Relaxed structures: HfTi3Nb2N6

In HfTi3Nb2N6, one Hf atom in 4 was replaced by Na or Zr. All runs used one cell of 48 atoms, in which the atoms and the lattice relaxed.

HfTi3Nb2N6 (P4/mmm), relaxed in PBEsol:
{"group": "P4/mmm", "cell": {"a": 3.065, "c": 12.932}, "sites": [["Hf", "1a", 0, 0, 0], ["N", "1b", 0, 0, 0.5], ["N", "1c", 0.5, 0.5, 0], ["N", "2g", 0, 0, 0.1725], ["N", "2h", 0.5, 0.5, 0.3417], ["Nb", "2h", 0.5, 0.5, 0.1784], ["Ti", "1d", 0.5, 0.5, 0.5], ["Ti", "2g", 0, 0, 0.3379]]}

Na substituting for Hf in HfTi3Nb2N6 (P4/mmm), 1 in 4, relaxed in r2SCAN:
{"group": "I4/mmm", "cell": {"a": 6.158, "c": 26.083}, "sites": [["Hf", "2b", 0, 0, 0.5], ["Hf", "4c", 0, 0.5, 0], ["N", "4d", 0, 0.5, 0.25], ["N", "4e", 0, 0, 0.0879], ["N", "4e", 0, 0, 0.2507], ["N", "4e", 0, 0, 0.4151], ["N", "8g", 0, 0.5, 0.085], ["N", "8h", 0.2444, 0.2444, 0.5], ["N", "16m", 0.2492, 0.2492, 0.1715], ["Na", "2a", 0, 0, 0], ["Nb", "16m", 0.2456, 0.2456, 0.0902], ["Ti", "4e", 0, 0, 0.1699], ["Ti", "4e", 0, 0, 0.3317], ["Ti", "8f", 0.25, 0.25, 0.25], ["Ti", "8g", 0, 0.5, 0.1677]]}

Na substituting for Hf in HfTi3Nb2N6 (P4/mmm), 1 in 4, relaxed in PBEsol:
{"group": "I4/mmm", "cell": {"a": 6.122, "c": 25.847}, "sites": [["Hf", "2b", 0, 0, 0.5], ["Hf", "4c", 0, 0.5, 0], ["N", "4d", 0, 0.5, 0.25], ["N", "4e", 0, 0, 0.0879], ["N", "4e", 0, 0, 0.2508], ["N", "4e", 0, 0, 0.4147], ["N", "8g", 0, 0.5, 0.0857], ["N", "8h", 0.246, 0.246, 0.5], ["N", "16m", 0.2493, 0.2493, 0.1709], ["Na", "2a", 0, 0, 0], ["Nb", "16m", 0.2467, 0.2467, 0.0889], ["Ti", "4e", 0, 0, 0.17], ["Ti", "4e", 0, 0, 0.3317], ["Ti", "8f", 0.25, 0.25, 0.25], ["Ti", "8g", 0, 0.5, 0.1683]]}

Zr substituting for Hf in HfTi3Nb2N6 (P4/mmm), 1 in 4, relaxed in r2SCAN:
{"group": "I4/mmm", "cell": {"a": 6.174, "c": 26.075}, "sites": [["Hf", "2b", 0, 0, 0.5], ["Hf", "4c", 0, 0.5, 0], ["N", "4d", 0, 0.5, 0.25], ["N", "4e", 0, 0, 0.0871], ["N", "4e", 0, 0, 0.2501], ["N", "4e", 0, 0, 0.4142], ["N", "8g", 0, 0.5, 0.0857], ["N", "8h", 0.2475, 0.2475, 0.5], ["N", "16m", 0.2499, 0.2499, 0.1714], ["Nb", "16m", 0.2496, 0.2496, 0.0902], ["Ti", "4e", 0, 0, 0.169], ["Ti", "4e", 0, 0, 0.3312], ["Ti", "8f", 0.25, 0.25, 0.25], ["Ti", "8g", 0, 0.5, 0.1684], ["Zr", "2a", 0, 0, 0]]}

Zr substituting for Hf in HfTi3Nb2N6 (P4/mmm), 1 in 4, relaxed in PBEsol:
{"group": "I4/mmm", "cell": {"a": 6.135, "c": 25.866}, "sites": [["Hf", "2b", 0, 0, 0.5], ["Hf", "4c", 0, 0.5, 0], ["N", "4d", 0, 0.5, 0.25], ["N", "4e", 0, 0, 0.0874], ["N", "4e", 0, 0, 0.2501], ["N", "4e", 0, 0, 0.4137], ["N", "8g", 0, 0.5, 0.0862], ["N", "8h", 0.2479, 0.2479, 0.5], ["N", "16m", 0.25, 0.25, 0.1708], ["Nb", "16m", 0.2496, 0.2496, 0.089], ["Ti", "4e", 0, 0, 0.1694], ["Ti", "4e", 0, 0, 0.3308], ["Ti", "8f", 0.25, 0.25, 0.25], ["Ti", "8g", 0, 0.5, 0.1688], ["Zr", "2a", 0, 0, 0]]}
